Relaxed structures: MoReSe3Te

In MoReSe3Te at 6 GPa, every Mo atom was replaced by Ti or W. Each began in the structure of MoReSe3Te, and the atoms and the lattice relaxed at 6 GPa within its symmetry.

MoReSe3Te (P3m1), at 6 GPa, spin-polarized, relaxed in r2SCAN+D3(BJ) (VASP):
{"group": "P3m1", "cell": {"a": 3.33, "c": 12.359}, "sites": [["Mo", "1a", 0, 0, 0.2617], ["Re", "1b", "1/3", "2/3", 0.7452], ["Se", "1a", 0, 0, 0.6164], ["Se", "1a", 0, 0, 0.8741], ["Se", "1b", "1/3", "2/3", 0.3923], ["Te", "1b", "1/3", "2/3", 0.1102]]}

TiReSe3Te (P3m1), at 6 GPa, relaxed in r2SCAN+D3(BJ) (VASP):
{"group": "P3m1", "cell": {"a": 3.411, "c": 12.148}, "sites": [["Re", "1b", "1/3", "2/3", 0.7443], ["Se", "1a", 0, 0, 0.6175], ["Se", "1a", 0, 0, 0.8715], ["Se", "1b", "1/3", "2/3", 0.3909], ["Te", "1b", "1/3", "2/3", 0.1105], ["Ti", "1a", 0, 0, 0.2654]]}

TiReSe3Te (P3m1), at 6 GPa, relaxed in rev-vdW-DF2 (VASP):
{"group": "P3m1", "cell": {"a": 3.39, "c": 12.169}, "sites": [["Re", "1b", "1/3", "2/3", 0.7444], ["Se", "1a", 0, 0, 0.6146], ["Se", "1a", 0, 0, 0.8751], ["Se", "1b", "1/3", "2/3", 0.3928], ["Te", "1b", "1/3", "2/3", 0.1078], ["Ti", "1a", 0, 0, 0.2652]]}

WReSe3Te (P3m1), at 6 GPa, relaxed in r2SCAN+D3(BJ) (VASP):
{"group": "P3m1", "cell": {"a": 3.334, "c": 12.36}, "sites": [["Re", "1b", "1/3", "2/3", 0.7455], ["Se", "1a", 0, 0, 0.6177], ["Se", "1a", 0, 0, 0.8732], ["Se", "1b", "1/3", "2/3", 0.3928], ["Te", "1b", "1/3", "2/3", 0.1095], ["W", "1a", 0, 0, 0.2614]]}

WReSe3Te (P3m1), at 6 GPa, relaxed in rev-vdW-DF2 (VASP):
{"group": "P3m1", "cell": {"a": 3.314, "c": 12.432}, "sites": [["Re", "1b", "1/3", "2/3", 0.7455], ["Se", "1a", 0, 0, 0.6144], ["Se", "1a", 0, 0, 0.8768], ["Se", "1b", "1/3", "2/3", 0.3945], ["Te", "1b", "1/3", "2/3", 0.1076], ["W", "1a", 0, 0, 0.2613]]}
